Relaxed structures: CaPbHgO2Cl2

In CaPbHgO2Cl2, a fraction x of the Pb atoms was replaced by Sn. Every composition used one cell of 21 atoms with 3 of these sites, and the atoms and the lattice relaxed.

Ca3SnPb2Hg3O6Cl6 (Cm), relaxed in PBEsol:
{"group": "Cm", "cell": {"a": 11.928, "b": 11.075, "c": 7.558, "beta": 121.99}, "sites": [["Ca", "2a", 0.4855, 0.5, 0.0049], ["Ca", "4b", 0.4907, 0.1667, 0.0012], ["Cl", "2a", 0.2733, 0, 0.9067], ["Cl", "2a", 0.4383, 0, 0.6696], ["Cl", "4b", 0.2831, 0.3297, 0.9324], ["Cl", "4b", 0.4367, 0.3297, 0.6639], ["Hg", "2a", 0.308, 0.5, 0.2636], ["Hg", "4b", 0.303, 0.16, 0.2533], ["O", "2a", 0.119, 0.5, 0.1867], ["O", "2a", 0.4958, 0.5, 0.3303], ["O", "4b", 0.1157, 0.1668, 0.181], ["O", "4b", 0.4918, 0.1544, 0.3209], ["Pb", "4b", 0.1211, 0.1712, 0.5017], ["Sn", "2a", 0.1165, 0.5, 0.4772]]}

Ca3SnPb2Hg3O6Cl6 (Cm), relaxed in r2SCAN:
{"group": "Cm", "cell": {"a": 12.002, "b": 11.12, "c": 7.688, "beta": 122.08}, "sites": [["Ca", "2a", 0.4848, 0.5, 0.0039], ["Ca", "4b", 0.4891, 0.1668, 0.9995], ["Cl", "2a", 0.2714, 0, 0.9093], ["Cl", "2a", 0.4343, 0, 0.6712], ["Cl", "4b", 0.2837, 0.3301, 0.9366], ["Cl", "4b", 0.4388, 0.3294, 0.6682], ["Hg", "2a", 0.3092, 0.5, 0.2651], ["Hg", "4b", 0.3035, 0.1597, 0.254], ["O", "2a", 0.1196, 0.5, 0.1871], ["O", "2a", 0.4967, 0.5, 0.3311], ["O", "4b", 0.1165, 0.1672, 0.1831], ["O", "4b", 0.4918, 0.1532, 0.3193], ["Pb", "4b", 0.1211, 0.1714, 0.4958], ["Sn", "2a", 0.1155, 0.5, 0.4673]]}

Ca3Sn2PbHg3O6Cl6 (Cm), relaxed in PBEsol:
{"group": "Cm", "cell": {"a": 11.904, "b": 11.002, "c": 7.546, "beta": 121.95}, "sites": [["Ca", "2a", 0.1566, 0.5, 0.9958], ["Ca", "4b", 0.1509, 0.1669, 0.9985], ["Cl", "2a", 0.1056, 0, 0.6639], ["Cl", "2a", 0.4531, 0.5, 0.946], ["Cl", "4b", 0.1058, 0.3362, 0.6684], ["Cl", "4b", 0.4442, 0.1633, 0.9192], ["Hg", "2a", 0.4684, 0, 0.2514], ["Hg", "4b", 0.4733, 0.3265, 0.2623], ["O", "2a", 0.1593, 0.5, 0.3217], ["O", "2a", 0.2803, 0, 0.1796], ["O", "4b", 0.1623, 0.1797, 0.3295], ["O", "4b", 0.2838, 0.3338, 0.1862], ["Pb", "2a", 0.2879, 0, 0.5026], ["Sn", "4b", 0.2843, 0.3382, 0.4794]]}

Ca3Sn2PbHg3O6Cl6 (Cm), relaxed in r2SCAN:
{"group": "Cm", "cell": {"a": 11.984, "b": 11.038, "c": 7.681, "beta": 122.0}, "sites": [["Ca", "2a", 0.1547, 0.5, 0.9932], ["Ca", "4b", 0.1497, 0.1669, 0.9966], ["Cl", "2a", 0.1095, 0, 0.6696], ["Cl", "2a", 0.4544, 0.5, 0.9519], ["Cl", "4b", 0.1047, 0.3364, 0.6717], ["Cl", "4b", 0.444, 0.1634, 0.9232], ["Hg", "2a", 0.4687, 0, 0.252], ["Hg", "4b", 0.4741, 0.326, 0.2635], ["O", "2a", 0.159, 0.5, 0.3195], ["O", "2a", 0.2812, 0, 0.1823], ["O", "4b", 0.1626, 0.1811, 0.3291], ["O", "4b", 0.2845, 0.3342, 0.1872], ["Pb", "2a", 0.2877, 0, 0.4969], ["Sn", "4b", 0.2832, 0.3387, 0.4699]]}

CaSnHgO2Cl2 (Cm), relaxed in HSE06:
{"group": "Cm", "cell": {"a": 11.986, "b": 3.674, "c": 7.697, "beta": 121.74}, "sites": [["Ca", "2a", 0.0173, 0, 0.0079], ["Cl", "2a", 0.0608, 0.5, 0.3263], ["Cl", "2a", 0.2173, 0.5, 0.0609], ["Hg", "2a", 0.1935, 0, 0.74], ["O", "2a", 0.0041, 0, 0.6725], ["O", "2a", 0.3819, 0, 0.8113], ["Sn", "2a", 0.3849, 0, 0.5319]]}

CaSnHgO2Cl2 (Cm), relaxed in PBEsol:
{"group": "Cm", "cell": {"a": 11.863, "b": 3.643, "c": 7.525, "beta": 121.75}, "sites": [["Ca", "2a", 0.0168, 0, 0.0074], ["Cl", "2a", 0.0586, 0.5, 0.3323], ["Cl", "2a", 0.219, 0.5, 0.0674], ["Hg", "2a", 0.1948, 0, 0.7395], ["O", "2a", 0.0034, 0, 0.6695], ["O", "2a", 0.3852, 0, 0.8153], ["Sn", "2a", 0.382, 0, 0.5192]]}

CaSnHgO2Cl2 (Cm), relaxed in r2SCAN:
{"group": "Cm", "cell": {"a": 11.952, "b": 3.65, "c": 7.661, "beta": 121.51}, "sites": [["Ca", "2a", 0.018, 0, 0.0102], ["Cl", "2a", 0.0567, 0.5, 0.3269], ["Cl", "2a", 0.2177, 0.5, 0.0613], ["Hg", "2a", 0.1945, 0, 0.7385], ["O", "2a", 0.004, 0, 0.6707], ["O", "2a", 0.3847, 0, 0.8138], ["Sn", "2a", 0.3844, 0, 0.5292]]}
